Mg3Pd3In (R-3m)

This crystal was modelled from Mg3Rh3In (R-3m) by replacing Rh by Pd.

Method
Structure relaxed by r2SCAN in our DFT code. Relaxed separately: PBEsol (our DFT code) and the machine-learned potential PET-OMat-S.

Computing times, on virtual CPUs of a shared AMD EPYC server
Method | k-points | One run
r2SCAN (our DFT code) | 8×8×8 | 55 s on 1 CPU
PBEsol (our DFT code) | 8×8×8 | 37 s on 1 CPU
MS0 (VASP) | 8×8×8 | not given
r2SCAN+SOC (our DFT code) | 8×8×8 | 72 s on 2 CPUs
HSE06 (our DFT code) | 7×7×7 | 58 s on 6 CPUs
HISS (our DFT code) | 7×7×7 | 68 s on 6 CPUs
PET-OMat-S | n/a | under 1 s on 1 CPU
One run is the wall time to compute the 7-atom cell from scratch, at fixed geometry with those k-points, plus any analysis of its bands, orbitals and charges, which differs between methods.

The resistivity is only the part that phonons cause in a perfect, ordered crystal, by the Boltzmann equation with harmonic phonons and no thermal expansion. In tests, half of 74 compounds measured 1.1 to 2 times r2SCAN's value, or 1.2 to 2.1 times PBEsol's, in part from their defects. A quarter measured more, carbides often several times as much, and a few about a third less than was computed. The mean over directions is the inverse of the mean conductivity, and is near a polycrystal's value. The density of states is a broadened average over interpolated bands, and can be 20% or more from the value at the Fermi level itself.

Structure
data_Mg3Pd3In
_symmetry_space_group_name_H-M 'R-3m'
_symmetry_Int_Tables_number 166
_cell_length_a 8.965
_cell_length_b 8.965
_cell_length_c 5.478
_cell_angle_alpha 90
_cell_angle_beta 90
_cell_angle_gamma 120
loop_
_atom_site_label
_atom_site_fract_x
_atom_site_fract_y
_atom_site_fract_z
Mg1 0 0.5 0.5
Pd1 0 0.5 0
In1 0 0 0.5

Properties
Property | Method and value
Formation energy (eV/atom) | r2SCAN gives −0.617, PBEsol gives −0.587, PET-OMat-S gives −0.602
Volume per atom (Å³) | r2SCAN gives 18.15, PBEsol gives 17.92, PET-OMat-S gives 18.65
Resistivity from phonons at 300 K (mean over directions), in μΩ cm | r2SCAN gives 12.96, PBEsol gives 12.52
Bulk modulus (GPa) | PBEsol gives 94, PET-OMat-S gives 81
Density of states at E_F (states/eV per atom) | r2SCAN gives 0.35, PBEsol gives 0.37

It has no band gap in r2SCAN. It has none in HSE06 or HISS either.

Stability
At 0 K, r2SCAN finds no imaginary vibration in a supercell of 56 atoms.